ZrGe2SiS8 (C2/m)

This crystal was built from SnGe2SiO8 (C2/m; itself made from SnO2 by substitution) by replacing Sn by Zr, then replacing O by S.

Method
The geometry is from LDA (420 eV cutoff) under symmetry constraints. Single-point runs followed with r2SCAN. Values from the machine-learned potential SevenNet-0 follow a separate relaxation.

Computing times, on virtual CPUs of a shared Intel Xeon (Granite Rapids) server
Method | k-points | One run
LDA | 6×6×6 | 2.4 min on 1 CPU
r2SCAN | 6×6×6 | 3.1 min on 1 CPU
SevenNet-0 | n/a | under 1 s on 1 CPU
One run is the wall time to compute the 12-atom cell from scratch, at fixed geometry with those k-points, plus any analysis of its bands, orbitals and charges, which differs between methods.

A machine-learned potential finds that this structure, once disturbed, distorts and gains at least 177 meV per atom. The density of states is a broadened average over interpolated bands, and can be 20% or more from the value at the Fermi level itself. The formation energy's elemental references include the S8 molecule.

Properties
Property | Method and value
Formation energy (eV/atom) | LDA gives −0.594, SevenNet-0 gives −0.444
Volume per atom (Å³) | LDA gives 18.49, SevenNet-0 gives 20.91
Bulk modulus (GPa) | SevenNet-0 gives 55
Density of states within 0.4 eV of E_F (states/eV per atom) | LDA gives 0.19, r2SCAN gives 0.10

It has no band gap in LDA, and the states at the Fermi level are mainly S p.

Stability
At 0 K, SevenNet-0 finds it unstable, with imaginary vibration at the zone centre (down to 159i cm⁻¹).

Structure
{"space_group": "C2/m (No. 12)", "abc_angstrom": [11.093, 7.307, 5.475], "angles": [90, 90.8, 90], "sites": [["S", "4i", 0.1495, 0, 0.1686], ["S", "8j", 0.4274, 0.2245, 0.2624], ["S", "4i", 0.6847, 0, 0.2803], ["Si", "2d", 0, 0.5, 0.5], ["Ge", "4e", 0.25, 0.25, 0], ["Zr", "2c", 0, 0, 0.5]]}